Relaxed structures: Mg3Ir2Ag

Films of Mg3Ir2Ag with (110) faces were cut to different thicknesses. Each has the bulk's composition, and bare surfaces. Indices refer to the conventional cell of the ordered crystal (P4/mmm). The in-plane lattice was held at the bulk's, and all atoms relaxed.

Mg3Ir2Ag (P4/mmm), relaxed in PBEsol:
{"group": "P4/mmm", "cell": {"a": 3.174, "c": 9.237}, "sites": [["Ag", "1d", 0.5, 0.5, 0.5], ["Ir", "2h", 0.5, 0.5, 0.1636], ["Mg", "1a", 0, 0, 0], ["Mg", "2g", 0, 0, 0.3147]]}

Mg3Ir2Ag (P4/mmm), relaxed in r2SCAN+rVV10:
{"group": "P4/mmm", "cell": {"a": 3.17, "c": 9.252}, "sites": [["Ag", "1d", 0.5, 0.5, 0.5], ["Ir", "2h", 0.5, 0.5, 0.1636], ["Mg", "1a", 0, 0, 0], ["Mg", "2g", 0, 0, 0.3136]]}

The (110) surface of Mg3Ir2Ag (P4/mmm), 4.5 Å film, relaxed in r2SCAN:
12
Lattice="9.2966 0 0 0 4.499 0 0 0 15.2444" pbc="T T F"
Mg 0 2.25 5.871
Mg 2.955 2.25 6.245
Mg 6.342 2.25 6.245
Ag 4.648 0 6.7
Ir 1.296 0 6.955
Ir 8 0 6.955
Ir 1.296 2.25 8.29
Ir 8 2.25 8.29
Ag 4.648 2.25 8.544
Mg 2.955 0 8.999
Mg 6.342 0 8.999
Mg 0 0 9.373

The (110) surface of Mg3Ir2Ag (P4/mmm), 4.5 Å film, relaxed in PBEsol:
12
Lattice="9.237 0 0 0 4.4887 0 0 0 15.2444" pbc="T T F"
Mg 0 2.244 5.867
Mg 2.956 2.244 6.229
Mg 6.281 2.244 6.229
Ag 4.618 0 6.716
Ir 1.296 0 6.971
Ir 7.941 0 6.971
Ir 1.296 2.244 8.274
Ir 7.941 2.244 8.274
Ag 4.618 2.244 8.528
Mg 2.956 0 9.016
Mg 6.281 0 9.016
Mg 0 0 9.378

The (110) surface of Mg3Ir2Ag (P4/mmm), 4.5 Å film, relaxed in r2SCAN+rVV10:
12
Lattice="9.2522 0 0 0 4.4837 0 0 0 15.2444" pbc="T T F"
Mg 0 2.242 5.862
Mg 2.943 2.242 6.231
Mg 6.31 2.242 6.231
Ag 4.626 0 6.713
Ir 1.295 0 6.956
Ir 7.958 0 6.956
Ir 1.295 2.242 8.288
Ir 7.958 2.242 8.288
Ag 4.626 2.242 8.531
Mg 2.943 0 9.013
Mg 6.31 0 9.013
Mg 0 0 9.383

The (110) surface of Mg3Ir2Ag (P4/mmm), 6.7 Å film, relaxed in r2SCAN:
18
Lattice="9.2966 0 0 0 4.499 0 0 0 17.4889" pbc="T T F"
Mg 2.9 2.25 6.389
Mg 6.396 2.25 6.389
Ag 4.648 0 6.523
Mg 0 2.25 6.489
Ir 1.419 0 6.618
Ir 7.878 0 6.618
Mg 0 0 8.744
Mg 2.937 0 8.744
Mg 6.36 0 8.744
Ir 1.568 2.25 8.744
Ag 4.648 2.25 8.744
Ir 7.728 2.25 8.744
Ir 1.419 0 10.871
Ir 7.878 0 10.871
Ag 4.648 0 10.966
Mg 0 2.25 11
Mg 2.9 2.25 11.1
Mg 6.396 2.25 11.1

The (110) surface of Mg3Ir2Ag (P4/mmm), 6.7 Å film, relaxed in PBEsol:
18
Lattice="9.237 0 0 0 4.4887 0 0 0 17.4889" pbc="T T F"
Mg 2.894 2.244 6.374
Mg 6.343 2.244 6.374
Ag 4.618 0 6.524
Mg 0 2.244 6.468
Ir 1.395 0 6.627
Ir 7.842 0 6.627
Mg 0 0 8.744
Mg 2.943 0 8.744
Mg 6.294 0 8.744
Ir 1.569 2.244 8.744
Ag 4.618 2.244 8.744
Ir 7.668 2.244 8.744
Ir 1.395 0 10.862
Ir 7.842 0 10.862
Ag 4.618 0 10.965
Mg 0 2.244 11.021
Mg 2.894 2.244 11.114
Mg 6.343 2.244 11.114

The (110) surface of Mg3Ir2Ag (P4/mmm), 6.7 Å film, relaxed in r2SCAN+rVV10:
18
Lattice="9.2522 0 0 0 4.4837 0 0 0 17.4889" pbc="T T F"
Mg 2.895 2.242 6.383
Mg 6.357 2.242 6.383
Ag 4.626 0 6.533
Mg 0 2.242 6.484
Ir 1.418 0 6.625
Ir 7.834 0 6.625
Mg 0 0 8.744
Mg 2.933 0 8.744
Mg 6.32 0 8.744
Ir 1.562 2.242 8.744
Ag 4.626 2.242 8.744
Ir 7.69 2.242 8.744
Ir 1.418 0 10.864
Ir 7.834 0 10.864
Ag 4.626 0 10.956
Mg 0 2.242 11.005
Mg 2.895 2.242 11.106
Mg 6.357 2.242 11.106

The (110) surface of Mg3Ir2Ag (P4/mmm), 9.0 Å film, relaxed in r2SCAN:
24
Lattice="9.2966 0 0 0 4.499 0 0 0 19.7333" pbc="T T F"
Mg 2.885 2.25 6.315
Mg 6.411 2.25 6.315
Mg 0 2.25 6.388
Ag 4.648 0 6.546
Ir 1.351 0 6.691
Ir 7.946 0 6.691
Ag 4.648 2.25 8.608
Ir 1.566 2.25 8.681
Ir 7.73 2.25 8.681
Mg 2.952 0 8.798
Mg 6.345 0 8.798
Mg 0 0 8.92
Mg 0 2.25 10.813
Mg 2.952 2.25 10.935
Mg 6.345 2.25 10.935
Ir 1.566 0 11.052
Ag 4.648 0 11.125
Ir 7.73 0 11.052
Ir 1.351 2.25 13.042
Ir 7.946 2.25 13.042
Ag 4.648 2.25 13.188
Mg 0 0 13.345
Mg 2.885 0 13.418
Mg 6.411 0 13.418

The (110) surface of Mg3Ir2Ag (P4/mmm), 9.0 Å film, relaxed in PBEsol:
24
Lattice="9.237 0 0 0 4.4887 0 0 0 19.7333" pbc="T T F"
Mg 0 2.244 6.191
Mg 2.883 2.244 6.246
Mg 6.354 2.244 6.246
Ag 4.618 0 6.591
Ir 1.308 0 6.766
Ir 7.929 0 6.766
Ag 4.618 2.244 8.525
Ir 1.55 2.244 8.577
Ir 7.687 2.244 8.577
Mg 2.95 0 8.867
Mg 6.287 0 8.867
Mg 0 0 9.006
Mg 0 2.244 10.727
Mg 2.95 2.244 10.866
Mg 6.287 2.244 10.866
Ir 1.55 0 11.156
Ag 4.618 0 11.209
Ir 7.687 0 11.156
Ir 1.308 2.244 12.967
Ir 7.929 2.244 12.967
Ag 4.618 2.244 13.143
Mg 0 0 13.543
Mg 2.883 0 13.488
Mg 6.354 0 13.488

The (110) surface of Mg3Ir2Ag (P4/mmm), 9.0 Å film, relaxed in r2SCAN+rVV10:
24
Lattice="9.2522 0 0 0 4.4837 0 0 0 19.7333" pbc="T T F"
Mg 2.879 2.242 6.306
Mg 6.373 2.242 6.306
Mg 0 2.242 6.361
Ag 4.626 0 6.57
Ir 1.347 0 6.707
Ir 7.905 0 6.707
Ag 4.626 2.242 8.603
Ir 1.557 2.242 8.672
Ir 7.695 2.242 8.672
Mg 2.943 0 8.812
Mg 6.31 0 8.812
Mg 0 0 8.932
Mg 0 2.242 10.802
Mg 2.943 2.242 10.921
Mg 6.31 2.242 10.921
Ir 1.557 0 11.062
Ag 4.626 0 11.13
Ir 7.695 0 11.062
Ir 1.347 2.242 13.026
Ir 7.905 2.242 13.026
Ag 4.626 2.242 13.163
Mg 0 0 13.372
Mg 2.879 0 13.428
Mg 6.373 0 13.428

The (110) surface of Mg3Ir2Ag (P4/mmm), 11.2 Å film, relaxed in r2SCAN:
30
Lattice="9.2966 0 0 0 4.499 0 0 0 21.9777" pbc="T T F"
Mg 2.877 2.25 6.37
Mg 6.42 2.25 6.37
Ag 4.648 0 6.508
Mg 0 2.25 6.496
Ir 1.349 0 6.643
Ir 7.948 0 6.643
Mg 2.934 0 8.729
Mg 6.362 0 8.729
Ag 4.648 2.25 8.653
Ir 1.554 2.25 8.765
Ir 7.743 2.25 8.765
Mg 0 0 8.889
Ir 1.583 0 10.989
Ag 4.648 0 10.989
Ir 7.714 0 10.989
Mg 0 2.25 10.989
Mg 2.965 2.25 10.989
Mg 6.331 2.25 10.989
Mg 0 0 13.089
Mg 2.934 0 13.248
Mg 6.362 0 13.248
Ir 1.554 2.25 13.213
Ir 7.743 2.25 13.213
Ag 4.648 2.25 13.325
Ir 1.349 0 15.334
Ir 7.948 0 15.334
Ag 4.648 0 15.47
Mg 0 2.25 15.481
Mg 2.877 2.25 15.608
Mg 6.42 2.25 15.608

The (110) surface of Mg3Ir2Ag (P4/mmm), 11.2 Å film, relaxed in PBEsol:
30
Lattice="9.237 0 0 0 4.4887 0 0 0 21.9777" pbc="T T F"
Mg 2.872 2.244 6.359
Mg 6.365 2.244 6.359
Ag 4.618 0 6.525
Mg 0 2.244 6.45
Ir 1.337 0 6.67
Ir 7.9 0 6.67
Ag 4.618 2.244 8.65
Mg 2.937 0 8.742
Mg 6.3 0 8.742
Ir 1.547 2.244 8.754
Ir 7.69 2.244 8.754
Mg 0 0 8.906
Ir 1.577 0 10.989
Ag 4.618 0 10.989
Ir 7.66 0 10.989
Mg 0 2.244 10.989
Mg 2.957 2.244 10.989
Mg 6.28 2.244 10.989
Mg 0 0 13.072
Mg 2.937 0 13.236
Mg 6.3 0 13.236
Ir 1.547 2.244 13.224
Ir 7.69 2.244 13.224
Ag 4.618 2.244 13.328
Ir 1.337 0 15.308
Ir 7.9 0 15.308
Ag 4.618 0 15.453
Mg 0 2.244 15.528
Mg 2.872 2.244 15.619
Mg 6.365 2.244 15.619

The (110) surface of Mg3Ir2Ag (P4/mmm), 11.2 Å film, relaxed in r2SCAN+rVV10:
30
Lattice="9.2522 0 0 0 4.4837 0 0 0 21.9777" pbc="T T F"
Mg 2.872 2.242 6.369
Mg 6.38 2.242 6.369
Ag 4.626 0 6.53
Mg 0 2.242 6.489
Ir 1.348 0 6.658
Ir 7.904 0 6.658
Mg 2.927 0 8.74
Mg 6.325 0 8.74
Ag 4.626 2.242 8.662
Ir 1.546 2.242 8.767
Ir 7.706 2.242 8.767
Mg 0 0 8.894
Ir 1.574 0 10.989
Ag 4.626 0 10.989
Ir 7.678 0 10.989
Mg 0 2.242 10.989
Mg 2.955 2.242 10.989
Mg 6.297 2.242 10.989
Mg 0 0 13.083
Mg 2.927 0 13.238
Mg 6.325 0 13.238
Ir 1.546 2.242 13.21
Ir 7.706 2.242 13.21
Ag 4.626 2.242 13.315
Ir 1.348 0 15.32
Ir 7.904 0 15.32
Ag 4.626 0 15.448
Mg 0 2.242 15.488
Mg 2.872 2.242 15.609
Mg 6.38 2.242 15.609
